YAlScGaN4 (Cm)

YAlScGaN4 was built from Y2ScInN4 (Cm; itself made from ScN by substitution) by replacing In by Ga, then replacing 50% of the Y by Al in an ordered pattern.

The geometry is from PBEsol (420 eV cutoff) under symmetry constraints. Single-point runs followed with the hybrid HSE06. Values from the machine-learned potential MACE-MPA-0 follow a separate relaxation.

Computing times, on virtual CPUs of a shared Intel Xeon (Granite Rapids) server
Method | k-points | Work | Runs | Total CPU time
PBEsol | 8×8×4 | 3 cells of 8 atoms, relaxed, some with phonons, elastic constants and permittivity | 193 | 1.7 h
r2SCAN | 8×8×4 | 3 cells of 8 atoms, relaxed, with phonons and permittivity | 136 | 3.7 h
HSE06 | 5×5×3 | 3 cells of 8 atoms, fixed geometry | 3 | 14 min
MACE-MPA-0 | n/a | 3 cells of 8 atoms, relaxed, some with phonons and elastic constants | 164 | 1.8 min
This crystal was computed as one of a series. A total includes any relaxation, mostly from another method's geometry, and further runs for band edges, spin states, other properties or references, whose cells and meshes can differ.

The HSE06 k-mesh misses a band edge, which was reached by a step of 0.19 eV along the PBEsol bands. In PBEsol, the conduction edge lies off the points of symmetry and was only roughly located, which at times puts the electron mass 10% or more off.

The crystal is monoclinic, Cm (No. 8), with a = 10.795 Å, b = 3.171 Å, c = 5.444 Å, β = 102.3°. Its sites are N 2a (0.1224, 0, 0.363), 2a (0.8696, 0, 0.579), 2a (0.6226, 0, 0.905), 2a (0.4127, 0, 0.098); Sc 2a (0.4855, 0, 0.479); Al 2a (0.0102, 0, 0.023); Y 2a (0.2523, 0, 0.776); Ga 2a (0.7246, 0, 0.278).

At 0 K, PBEsol finds no imaginary vibration at the zone centre, though MACE-MPA-0 finds almost no stiffness against one strain. Its PBEsol energy of mixing from Y2ScGaN4 and Al2ScGaN4 in the Cm structure is +74 meV/atom.

Property | Method and value
Band gap (eV) | PBEsol gives 1.23, HSE06 gives 2.39
Formation energy (eV/atom) | PBEsol gives −1.197, MACE-MPA-0 gives −1.124
Volume per atom (Å³) | PBEsol gives 11.38, MACE-MPA-0 gives 12.14
Mean static permittivity | PBEsol gives 29.0
Bulk modulus (GPa) | PBEsol gives 91
Harmonic-mean electron mass (m_e) | PBEsol gives 0.427

In PBEsol the gap is indirect; the valence edge is mainly N p; the conduction edge is mainly Sc d and Y d.